Relaxed structures: MgHg4SSe4

In MgHg4SSe4, a fraction x of the Se atoms was replaced by Te. Every composition used one cell of 20 atoms with 8 of these sites, and the atoms and the lattice relaxed.

MgHg4SSe4 (Cm), relaxed in r2SCAN (VASP):
{"group": "Cm", "cell": {"a": 7.454, "b": 4.321, "c": 17.716, "beta": 97.93}, "sites": [["Hg", "2a", 0.001, 0, 0.0019], ["Hg", "2a", 0.202, 0, 0.6064], ["Hg", "2a", 0.2999, 0.5, 0.3989], ["Hg", "2a", 0.3964, 0, 0.191], ["Mg", "2a", 0.1009, 0.5, 0.8009], ["S", "2a", 0.0488, 0, 0.1481], ["Se", "2a", 0.1494, 0.5, 0.9477], ["Se", "2a", 0.2534, 0, 0.7593], ["Se", "2a", 0.3499, 0.5, 0.5512], ["Se", "2a", 0.4482, 0, 0.3447]]}

MgHg4SSe4 (Cm), relaxed in PBEsol (VASP):
{"group": "Cm", "cell": {"a": 7.415, "b": 4.295, "c": 17.582, "beta": 97.99}, "sites": [["Hg", "2a", 0.1031, 0.5, 0.8091], ["Hg", "2a", 0.2002, 0, 0.6015], ["Hg", "2a", 0.2985, 0.5, 0.3944], ["Hg", "2a", 0.4988, 0.5, 0.9975], ["Mg", "2a", 0.3993, 0, 0.1989], ["S", "2a", 0.4507, 0.5, 0.8512], ["Se", "2a", 0.0517, 0.5, 0.6553], ["Se", "2a", 0.1503, 0, 0.4493], ["Se", "2a", 0.2471, 0.5, 0.2416], ["Se", "2a", 0.3501, 0, 0.051]]}

MgHg4STeSe3 (Pm), relaxed in PBEsol (VASP):
{"group": "Pm", "cell": {"a": 7.537, "b": 4.339, "c": 17.839, "beta": 98.15}, "sites": [["Hg", "1a", 0.0001, 0, 0.0001], ["Hg", "1a", 0.1894, 0, 0.6031], ["Hg", "1a", 0.6076, 0, 0.8147], ["Hg", "1a", 0.8014, 0, 0.393], ["Hg", "1b", 0.1004, 0.5, 0.8117], ["Hg", "1b", 0.2982, 0.5, 0.4021], ["Hg", "1b", 0.4958, 0.5, 0.9952], ["Hg", "1b", 0.7149, 0.5, 0.5945], ["Mg", "1a", 0.4147, 0, 0.1927], ["Mg", "1b", 0.881, 0.5, 0.1932], ["S", "1a", 0.953, 0, 0.8545], ["S", "1b", 0.4483, 0.5, 0.8515], ["Se", "1a", 0.1459, 0, 0.453], ["Se", "1a", 0.3504, 0, 0.0475], ["Se", "1a", 0.7503, 0, 0.2413], ["Se", "1b", 0.0523, 0.5, 0.6587], ["Se", "1b", 0.6529, 0.5, 0.4458], ["Se", "1b", 0.8448, 0.5, 0.0477], ["Te", "1a", 0.5539, 0, 0.6555], ["Te", "1b", 0.2447, 0.5, 0.2443]]}

MgHg4STe2Se2 (Pm), relaxed in PBEsol (VASP):
{"group": "Pm", "cell": {"a": 7.615, "b": 4.401, "c": 18.074, "beta": 97.93}, "sites": [["Hg", "1a", 0.1924, 0, 0.6133], ["Hg", "1a", 0.6046, 0, 0.8138], ["Hg", "1a", 0.7976, 0, 0.3942], ["Hg", "1a", 0.9912, 0, 0.991], ["Hg", "1b", 0.1029, 0.5, 0.8117], ["Hg", "1b", 0.3077, 0.5, 0.397], ["Hg", "1b", 0.5053, 0.5, 0.9933], ["Hg", "1b", 0.707, 0.5, 0.5944], ["Mg", "1a", 0.3817, 0, 0.2054], ["Mg", "1b", 0.9145, 0.5, 0.1877], ["S", "1a", 0.9498, 0, 0.849], ["S", "1b", 0.4493, 0.5, 0.8506], ["Se", "1b", 0.0452, 0.5, 0.6601], ["Se", "1b", 0.2454, 0.5, 0.246], ["Se", "1b", 0.6536, 0.5, 0.4468], ["Se", "1b", 0.8504, 0.5, 0.0434], ["Te", "1a", 0.1516, 0, 0.4559], ["Te", "1a", 0.3466, 0, 0.0504], ["Te", "1a", 0.5564, 0, 0.6568], ["Te", "1a", 0.7468, 0, 0.2391]]}

Mg2Hg8S2Te7Se (Pm), relaxed in PBEsol (VASP):
{"group": "Pm", "cell": {"a": 7.754, "b": 4.491, "c": 18.407, "beta": 97.92}, "sites": [["Hg", "1a", 0.2023, 0, 0.6019], ["Hg", "1a", 0.6031, 0, 0.8174], ["Hg", "1a", 0.7969, 0, 0.3937], ["Hg", "1a", 0.9939, 0, 0.9859], ["Hg", "1b", 0.109, 0.5, 0.8152], ["Hg", "1b", 0.2979, 0.5, 0.3905], ["Hg", "1b", 0.4966, 0.5, 0.9937], ["Hg", "1b", 0.7005, 0.5, 0.6048], ["Mg", "1a", 0.382, 0, 0.2012], ["Mg", "1b", 0.919, 0.5, 0.1985], ["S", "1a", 0.9498, 0, 0.8471], ["S", "1b", 0.4508, 0.5, 0.853], ["Se", "1b", 0.2508, 0.5, 0.2425], ["Te", "1a", 0.1511, 0, 0.4483], ["Te", "1a", 0.3435, 0, 0.0482], ["Te", "1a", 0.5528, 0, 0.6617], ["Te", "1a", 0.7451, 0, 0.2406], ["Te", "1b", 0.0544, 0.5, 0.6591], ["Te", "1b", 0.649, 0.5, 0.4511], ["Te", "1b", 0.8516, 0.5, 0.0455]]}

MgHg4STe4 (Cm), relaxed in r2SCAN (VASP):
{"group": "Cm", "cell": {"a": 7.862, "b": 4.565, "c": 18.701, "beta": 97.88}, "sites": [["Hg", "2a", 0.0043, 0, 0.0123], ["Hg", "2a", 0.2019, 0, 0.6034], ["Hg", "2a", 0.2992, 0.5, 0.3942], ["Hg", "2a", 0.3928, 0, 0.184], ["Mg", "2a", 0.1024, 0.5, 0.8059], ["S", "2a", 0.0491, 0, 0.1509], ["Te", "2a", 0.152, 0.5, 0.9567], ["Te", "2a", 0.2522, 0, 0.7567], ["Te", "2a", 0.3491, 0.5, 0.5471], ["Te", "2a", 0.4469, 0, 0.3388]]}

MgHg4STe4 (Cm), relaxed in PBEsol (VASP):
{"group": "Cm", "cell": {"a": 7.799, "b": 4.526, "c": 18.567, "beta": 97.88}, "sites": [["Hg", "2a", 0.1063, 0.5, 0.8157], ["Hg", "2a", 0.2016, 0, 0.6059], ["Hg", "2a", 0.2989, 0.5, 0.3975], ["Hg", "2a", 0.4949, 0.5, 0.9869], ["Mg", "2a", 0.3977, 0, 0.1938], ["S", "2a", 0.4501, 0.5, 0.8484], ["Te", "2a", 0.0536, 0.5, 0.6612], ["Te", "2a", 0.1514, 0, 0.4535], ["Te", "2a", 0.2484, 0.5, 0.2446], ["Te", "2a", 0.347, 0, 0.0424]]}
